Computed properties of Si4H8N2S2 (C2/c)

Si4H8N2S2 was modelled from C4H8N2S2 (C2/c) by replacing C by Si.

Structure relaxed by r2SCAN+rVV10 in our DFT code. Also run on that structure: G0W0@r2SCAN (VASP). Relaxed separately: rVV10 (our DFT code).

Computing times, on virtual CPUs of a shared AMD EPYC server
Method | k-points | One run
r2SCAN+rVV10 (our DFT code) | 4×4×2 | 48 s on 2 CPUs
rVV10 (our DFT code) | 4×4×2 | 54 s on 1 CPU
TASK (VASP) | 4×4×2 | not given
r2SCAN+rVV10+SOC (our DFT code) | 4×4×2 | 30 s on 4 CPUs
M06-SX (VASP) | 2×2×1 | not given
HSE06 (VASP) | 2×2×1 | not given
G0W0@r2SCAN (VASP) | 4×4×1 | not given
evGW0@PBEsol (VASP) | 2×2×1 | not given
G0W0+BSE (VASP) | 4×4×2 | not given
One run is the wall time to compute the 32-atom cell from scratch, at fixed geometry with those k-points, plus any analysis of its bands, orbitals and charges, which differs between methods. The time of a method with +BSE in its name includes its semilocal bands and screening, but not the run whose gap it borrows.

An atom moved by 1.2 Å as the cell relaxed, so its bonds may not be those that it was built with. The G0W0@r2SCAN gap is rough, as its basis and k-mesh aren't fully converged. The formation energy's elemental references include the S8 molecule.

Monoclinic, C2/c (No. 15), with a = 14.903 Å, b = 4.749 Å, c = 12.726 Å, β = 102.0°
H 8f (0.3513, 0.202, 0.3976), 8f (0.0710, 0.213, 0.0048), 8f (0.0836, 0.207, 0.4002), 8f (0.1088, 0.288, 0.1994)
Si 8f (0.3846, 0.100, 0.3029), 8f (0.4206, 0.395, 0.1020)
N 8f (0.0108, 0.239, 0.6963)
S 8f (0.3012, 0.236, 0.1523)

Method | Band gap (eV) | Formation energy (eV/atom) | Volume per atom (Å³) | Bulk modulus (GPa)
r2SCAN+rVV10 | 3.38 | −0.224 | 13.76 | 10
G0W0@r2SCAN | 5.06 | n/a | n/a | n/a
rVV10 | 2.78 | −0.199 | 13.78 | 12

In r2SCAN+rVV10 the gap is indirect; the valence edge is mainly N p; the conduction edge is mainly Si p. The self-consistent evGW0@PBEsol in the program VASP gives a band gap of 4.98 eV. Local-orbital rev-vdW-DF2 in the program CP2K has no result, as it relaxes the crystal to another structure. Excitons were added by the Bethe-Salpeter equation (G0W0+BSE, in VASP), on r2SCAN bands moved rigidly to the gap of G0W0@r2SCAN. In tests, such excitons' binding energies lay 10 to 90% above those of published calculations. The ions are held still. In a polar crystal their screening weakens the real binding, at times severalfold if it is well under 1 eV. The equation's k-mesh and limited bands can put its refractive index 5% off, or 10% near the absorption edge. Too narrow a borrowed gap puts the excitons too low by as much, and an index too high. In G0W0+BSE, the lowest direct exciton's binding energy is 1.44 eV, the lowest bright exciton's energy is 4.11 eV and the mean refractive index at 589 nm is 1.87. The binding energy counts from the smallest direct gap, and that exciton is dark or weak.

At 0 K, rVV10 finds no imaginary vibration at the zone centre.